Orthorhombic CrAlSe3 from first principles

The starting structure is a calculated one, made by putting other elements into a structure from the Materials Project or the Crystallography Open Database and relaxing it with the learned potential PET-OMat.

Our DFT code relaxed the cell in r2SCAN+rVV10, with our DFT code's soft PAW datasets, plane waves to 500 eV, Gaussian smearing of 0.02 eV. That geometry also served for the hybrid HSE06 (VASP). A copy was also relaxed with rVV10 (our DFT code).

Computing times, on virtual CPUs of a shared AMD EPYC server
Method | k-points | One run
r2SCAN+rVV10 (our DFT code) | 7×4×7 | 3 min on 2 CPUs
r2SCAN+rVV10 (VASP) | 7×4×7 | not given
rVV10 (our DFT code) | 7×4×7 | 2.5 min on 2 CPUs
r2SCAN (our DFT code) | 7×4×7 | 1.7 min on 2 CPUs
MVS (VASP) | 7×4×7 | not given
HSE06 (VASP) | 4×3×4 | not given
PBEsol+DMFT (w2dynamics) | 10×6×10 | not given
One run is the wall time to compute the 10-atom cell from scratch, at fixed geometry with those k-points, plus any analysis of its bands, orbitals and charges, which differs between methods. Semilocal runs correct the energies, forces and stresses of HSE06 (VASP) for a coarse k-mesh, and a single run's time leaves them out. DMFT's k-points and times are for primitive cells, which can have fewer atoms, and one run covers its bands and all the iterations of its loop.

The HSE06 k-mesh is coarse, which can put its gap about 0.05 eV off. Bulk CrAlSe3 was computed with parallel spins. At its relaxed geometry under rVV10, the lower of two antiparallel starts ends within 15 meV per magnetic atom, so the true order is left open.

data_CrAlSe3
_symmetry_space_group_name_H-M 'Cmc21'
_symmetry_Int_Tables_number 36
_cell_length_a 3.772
_cell_length_b 19.367
_cell_length_c 6.139
_cell_angle_alpha 90
_cell_angle_beta 90
_cell_angle_gamma 90
loop_
_atom_site_label
_atom_site_fract_x
_atom_site_fract_y
_atom_site_fract_z
Al1 0 0.1205 0.9997
Cr1 0 0.671 0.4303
Se1 0 0.1082 0.6197
Se2 0 0.2272 0.2016
Se3 0 0.5663 0.1668

Property | r2SCAN+rVV10 | HSE06 | rVV10
Band gap (eV) | 0.84 | 1.21 | 0.62
Formation energy (eV/atom) | −0.919 | n/a | −0.657
Spin moment per atom (μB) | 0.60 | 0.60 | 0.60
Volume per atom (Å³) | 22.42 | n/a | 23.04
Bulk modulus (GPa) | n/a | n/a | 40

In r2SCAN+rVV10 the valence edge is mainly Se p; the conduction edge is mainly Cr d. In VASP, r2SCAN+rVV10 gives a band gap of 0.74 eV. Dynamical mean-field theory (PBEsol+DMFT in w2dynamics; U = 4.5 eV and J = 0.7 eV on Cr d; a static U of 3 eV on Se p) describes the paramagnet at 600 K. Such results depend on U and J, and a gap is typically 0.6 eV off. The paramagnet is an insulator, whose states are 39% Cr d just below the gap and 63% just above. It has a gap of about 1.0 eV and unscreened d moments of up to 3.3 μB.

At 0 K, rVV10 finds no imaginary vibration at the zone centre.